Relaxed structures: Sr2SnO4

In Sr2SnO4, one Sn atom in 4 was replaced by V, Ge or Pb. All runs used one cell of 28 atoms, in which the atoms and the lattice relaxed.

V substituting for Sn in Sr2SnO4 (Cmce), 1 in 4, spin-polarized, relaxed in HSE06:
28
Lattice="2.8428 -6.2106 -0.0037 5.6666 -0.0053 5.7268 -5.6827 0.0049 5.7425" pbc="T T T"
Sn 0 0 0
O 1.415 -6.069 1.419
O 2.872 -1.88 2.713
Sr 0.067 -1.814 2.791
Sr 2.859 -4.415 2.909
Sn -2.841 0.002 2.871
V 2.833 -0.003 2.863
O 0.124 -4.183 3.15
O -1.406 -0.303 4.286
O 1.457 -0.143 4.278
O 4.23 -0.087 4.25
O 2.772 -4.193 5.431
Sr 5.672 -4.436 5.606
O -2.821 -4.162 5.579
Sr 0.008 -4.392 5.715
Sn -0.008 0 5.735
Sr 2.819 -1.819 5.751
O 5.648 -2.048 5.886
Sr -2.846 -1.775 5.859
O 0.054 -2.018 6.034
O -1.404 -6.124 7.216
O 1.37 -6.068 7.188
O 4.232 -5.908 7.179
O 2.703 -2.028 8.316
Sr -0.033 -1.796 8.557
Sr 2.76 -4.397 8.675
O -0.045 -4.331 8.753
O 1.412 -0.142 10.046

V substituting for Sn in Sr2SnO4 (Cmce), 1 in 4, spin-polarized, relaxed in PBEsol:
28
Lattice="2.84 -6.1749 -0.0056 5.651 -0.008 5.7381 -5.6741 0.008 5.7608" pbc="T T T"
Sn 0 0 0
O 1.408 -5.979 1.415
O 2.862 -1.893 2.703
Sr 0.078 -1.807 2.791
Sr 2.855 -4.392 2.92
Sn -2.837 0.004 2.88
V 2.826 -0.004 2.869
O 0.135 -4.146 3.211
O 4.218 -0.104 4.25
O -1.397 -0.36 4.291
O 1.46 -0.151 4.288
O 2.752 -4.156 5.411
Sr 5.656 -4.417 5.598
O -2.797 -4.118 5.553
Sr 0.004 -4.365 5.729
Sn -0.012 0 5.749
Sr 2.813 -1.81 5.764
O 5.614 -2.056 5.94
Sr -2.84 -1.758 5.895
O 0.065 -2.019 6.082
O -1.401 -6.071 7.244
O 1.357 -6.023 7.206
O 4.214 -5.815 7.202
O 2.682 -2.028 8.282
Sr -0.038 -1.783 8.573
Sr 2.739 -4.368 8.702
O -0.045 -4.282 8.79
O 1.409 -0.196 10.079

V substituting for Sn in Sr2SnO4 (Cmce), 1 in 4, spin-polarized, relaxed in r2SCAN:
28
Lattice="2.8442 -6.2385 -0.0036 5.6705 -0.0048 5.7216 -5.686 0.0046 5.7366" pbc="T T T"
Sn 0 0 0
O 1.419 -6.113 1.422
O 2.875 -1.9 2.732
Sr 0.061 -1.82 2.798
Sr 2.863 -4.434 2.898
Sn -2.843 0.002 2.868
V 2.835 -0.002 2.861
O 0.114 -4.198 3.121
O -1.411 -0.279 4.287
O 1.453 -0.126 4.27
O 4.23 -0.071 4.251
O 2.776 -4.207 5.454
Sr 5.677 -4.454 5.61
O -2.824 -4.18 5.597
Sr 0.008 -4.416 5.717
Sr 2.82 -1.823 5.738
Sn -0.008 0 5.729
Sr -2.848 -1.784 5.844
O 5.652 -2.059 5.857
O 0.052 -2.031 6
O -1.401 -6.168 7.204
O 1.376 -6.113 7.184
O 4.24 -5.959 7.168
O 2.714 -2.041 8.334
Sr -0.034 -1.804 8.556
Sr 2.768 -4.419 8.657
O -0.046 -4.338 8.723
O 1.409 -0.126 10.032

Ge substituting for Sn in Sr2SnO4 (Cmce), 1 in 4, relaxed in HSE06:
28
Lattice="2.8283 -6.2345 -0.003 5.6396 -0.005 5.6884 -5.658 0.0023 5.7064" pbc="T T T"
Sn 0 0 0
O 1.413 -6.085 1.409
O 2.848 -1.909 2.723
Sr 0.073 -1.834 2.787
Ge 2.82 -0.002 2.844
Sr 2.856 -4.407 2.887
Sn -2.829 0.001 2.853
O 0.108 -4.208 3.127
O 1.469 -0.113 4.219
O 4.183 -0.072 4.199
O -1.402 -0.302 4.269
O 2.737 -4.22 5.429
Sr 5.646 -4.443 5.562
O -2.799 -4.191 5.559
Sr 0.007 -4.404 5.701
Sr 2.803 -1.833 5.69
Sn -0.009 -0.001 5.697
O 5.608 -2.046 5.833
Sr -2.836 -1.794 5.829
O 0.072 -2.017 5.962
O 4.212 -5.935 7.123
O -1.373 -6.166 7.192
O 1.341 -6.124 7.173
O 2.702 -2.029 8.265
Sr -0.046 -1.83 8.505
Sr 2.737 -4.404 8.604
O -0.038 -4.328 8.669
O 1.397 -0.152 9.982

Ge substituting for Sn in Sr2SnO4 (Cmce), 1 in 4, relaxed in PBEsol:
28
Lattice="2.8261 -6.1964 -0.0046 5.634 -0.004 5.7091 -5.6541 0.0034 5.7289" pbc="T T T"
Sn 0 0 0
O 1.411 -5.968 1.413
O 2.844 -1.921 2.714
Sr 0.068 -1.827 2.79
Sr 2.855 -4.379 2.907
Sn -2.827 0.002 2.864
Ge 2.817 -0.002 2.855
O 0.093 -4.171 3.198
O 1.465 -0.127 4.232
O 4.179 -0.088 4.213
O -1.4 -0.354 4.284
O 2.72 -4.18 5.414
O -2.766 -4.147 5.526
Sr 5.635 -4.415 5.566
Sr 0.004 -4.375 5.721
Sr 2.802 -1.823 5.713
Sn -0.01 0 5.719
O 5.572 -2.05 5.907
Sr -2.829 -1.782 5.867
O 0.086 -2.017 6.019
O 4.206 -5.843 7.149
O -1.373 -6.109 7.22
O 1.341 -6.07 7.202
O 2.713 -2.026 8.235
Sr -0.049 -1.818 8.526
Sr 2.738 -4.37 8.644
O -0.038 -4.276 8.719
O 1.395 -0.229 10.021

Ge substituting for Sn in Sr2SnO4 (Cmce), 1 in 4, relaxed in r2SCAN:
28
Lattice="2.8288 -6.2617 -0.003 5.6436 -0.0037 5.6801 -5.6604 0.0015 5.6965" pbc="T T T"
Sn 0 0 0
O 1.418 -6.134 1.413
O 2.85 -1.923 2.743
Sr 0.065 -1.838 2.794
Sn -2.83 0.001 2.848
Ge 2.822 -0.002 2.84
Sr 2.858 -4.422 2.873
O 0.097 -4.222 3.087
O 1.466 -0.094 4.206
O 4.18 -0.054 4.197
O -1.409 -0.27 4.268
O 2.745 -4.233 5.455
Sr 5.648 -4.459 5.568
O -2.802 -4.209 5.578
Sr 0.006 -4.428 5.699
Sr 2.806 -1.836 5.675
Sn -0.008 -0.001 5.688
O 5.614 -2.055 5.796
Sr -2.836 -1.805 5.806
O 0.067 -2.031 5.919
O 4.22 -5.994 7.106
O -1.368 -6.21 7.177
O 1.346 -6.169 7.167
O 2.715 -2.042 8.287
Sr -0.046 -1.842 8.5
Sr 2.747 -4.425 8.58
O -0.038 -4.341 8.631
O 1.394 -0.13 9.961

Pb substituting for Sn in Sr2SnO4 (Cmce), 1 in 4, relaxed in HSE06 (doubtful: the cells may differ in a second way, such as a distortion that only some of them made, so their differences needn't come from the stated change):
28
Lattice="2.8431 -6.2555 0.0023 5.7834 0.0426 5.8466 -5.7892 -0.0497 5.8521" pbc="T T T"
Sn 0 0 0
O 1.55 -6.035 1.633
O 2.977 -2.057 2.538
Sr -0.137 -1.861 2.846
Sn -2.895 -0.025 2.926
Pb 2.892 0.021 2.923
Sr 2.935 -4.412 3.013
O -0.135 -4.252 3.22
O 1.235 -0.294 4.251
O -1.614 -0.233 4.547
O 4.205 -0.307 4.6
O -3.083 -4.288 5.497
O 2.79 -4.228 5.526
Sr 0.068 -4.421 5.742
Sr 5.852 -4.365 5.812
Sn -0.003 -0.004 5.849
Sr -3.015 -1.898 5.889
Sr 2.769 -1.842 5.959
O 0.047 -2.035 6.175
O 5.92 -1.975 6.204
O -1.368 -5.956 7.101
O 4.451 -6.03 7.154
O 1.602 -5.969 7.45
O 2.972 -2.011 8.481
Sr -0.098 -1.85 8.688
Sr 2.974 -4.402 8.855
O -0.14 -4.206 9.163
O 1.287 -0.227 10.068

Pb substituting for Sn in Sr2SnO4 (Cmce), 1 in 4, relaxed in PBEsol:
28
Lattice="2.8918 -6.1959 0.009 5.7668 -0.0164 5.9154 -5.7612 0.0019 5.91" pbc="T T T"
Sn 0 0 0
O 1.418 -5.951 1.464
O 2.857 -2.085 2.496
Sr -0.02 -1.811 2.869
Sn -2.881 0.001 2.955
Pb 2.883 -0.008 2.958
Sr 2.851 -4.375 3.068
O -0.025 -4.157 3.261
O -1.414 -0.177 4.398
O 1.436 -0.44 4.515
O 4.392 -0.439 4.452
O -2.94 -4.182 5.511
O 3.053 -4.173 5.556
Sr -0.043 -4.378 5.781
Sr 5.761 -4.364 5.887
Sr -2.863 -1.846 5.948
Sn 0.003 -0.007 5.913
Sr 2.941 -1.832 6.053
O -0.156 -2.038 6.278
O 5.838 -2.029 6.324
O 1.461 -5.77 7.319
O 4.311 -6.034 7.436
O -1.494 -5.771 7.383
O 2.922 -2.053 8.573
Sr 0.046 -1.835 8.767
Sr 2.917 -4.399 8.966
O 0.04 -4.125 9.338
O 1.479 -0.259 10.37

Pb substituting for Sn in Sr2SnO4 (Cmce), 1 in 4, relaxed in r2SCAN:
28
Lattice="2.8833 -6.2482 0.0048 5.7702 -0.0029 5.8956 -5.7737 -0.0079 5.899" pbc="T T T"
Sn 0 0 0
O 1.443 -6.049 1.494
O 2.876 -2.09 2.534
Sr -0.036 -1.831 2.865
Sn -2.887 -0.004 2.95
Pb 2.885 -0.001 2.948
Sr 2.869 -4.421 3.049
O -0.037 -4.211 3.216
O -1.457 -0.165 4.427
O 1.395 -0.358 4.46
O 4.357 -0.382 4.476
O -2.985 -4.236 5.538
O 2.977 -4.213 5.58
Sr -0.012 -4.421 5.774
Sr 5.782 -4.395 5.869
Sr -2.903 -1.864 5.93
Sn -0.002 -0.005 5.897
Sr 2.891 -1.838 6.026
O -0.097 -2.046 6.219
O 5.864 -2.023 6.262
O -1.477 -5.877 7.324
O 1.485 -5.901 7.34
O 4.337 -6.094 7.372
O 2.916 -2.048 8.584
Sr 0.011 -1.839 8.751
Sr 2.916 -4.428 8.935
O 0.004 -4.169 9.266
O 1.437 -0.21 10.305
